Crystal record: Pt3Te2Se2S2 (P1)

Pt3Te2Se2S2 was modelled from PtSe2 (P-3m1) by replacing 33.3% of the Se by S in an ordered pattern, then replacing 50% of the Se by Te in an ordered pattern.

PBEsol: plane-wave DFT (VASP), gave the structure
PET-OMat-S: machine-learned potential, relaxed for itself
r2SCAN: meta-GGA DFT (VASP), at the PBEsol geometry

Computing times, on virtual CPUs of a shared server
Method | k-points | One run
PBEsol (VASP) | 6×6×6 | 2.8 min on 2 CPUs
r2SCAN (VASP) | 6×6×6 | 4.6 min on 6 CPUs
PET-OMat-S | n/a | under 1 s on 1 CPU
One run is the wall time to compute the 9-atom cell from scratch, at fixed geometry with those k-points, plus any analysis of its bands, orbitals and charges, which differs between methods.

The density of states is a broadened average over interpolated bands, and can be 20% or more from the value at the Fermi level itself. The orbitals' densities at the program's own Fermi level add up to more than the PBEsol density of states. Two such values in three are over 10% too low, and some by half. The formation energy's elemental references include the S8 molecule.

Method | Formation energy (eV/atom) | Volume per atom (Å³) | Bulk modulus (GPa) | Density of states within 0.4 eV of E_F (states/eV per atom)
PBEsol | −0.387 | 20.29 | n/a | 0.27
PET-OMat-S | −0.360 | 22.20 | 41 | n/a
r2SCAN | n/a | n/a | n/a | 0.22

It has no band gap in PBEsol.

At 0 K, PET-OMat-S finds no imaginary vibration in a supercell of 72 atoms.

data_Pt3Te2Se2S2
_symmetry_space_group_name_H-M 'P1'
_symmetry_Int_Tables_number 1
_cell_length_a 6.16
_cell_length_b 6.17
_cell_length_c 6.197
_cell_angle_alpha 64.31
_cell_angle_beta 64.35
_cell_angle_gamma 64.53
loop_
_atom_site_label
_atom_site_fract_x
_atom_site_fract_y
_atom_site_fract_z
S1 0.0818 0.7561 0.4081
Se1 0.4327 0.085 0.7527
S2 0.7439 0.4158 0.089
Te1 0.2373 0.5776 0.9043
Te2 0.57 0.9058 0.247
Se2 0.9212 0.247 0.5862
Pt1 0.0004 0.0098 0.0035
Pt2 0.3323 0.3431 0.3367
Pt3 0.6804 0.6598 0.6726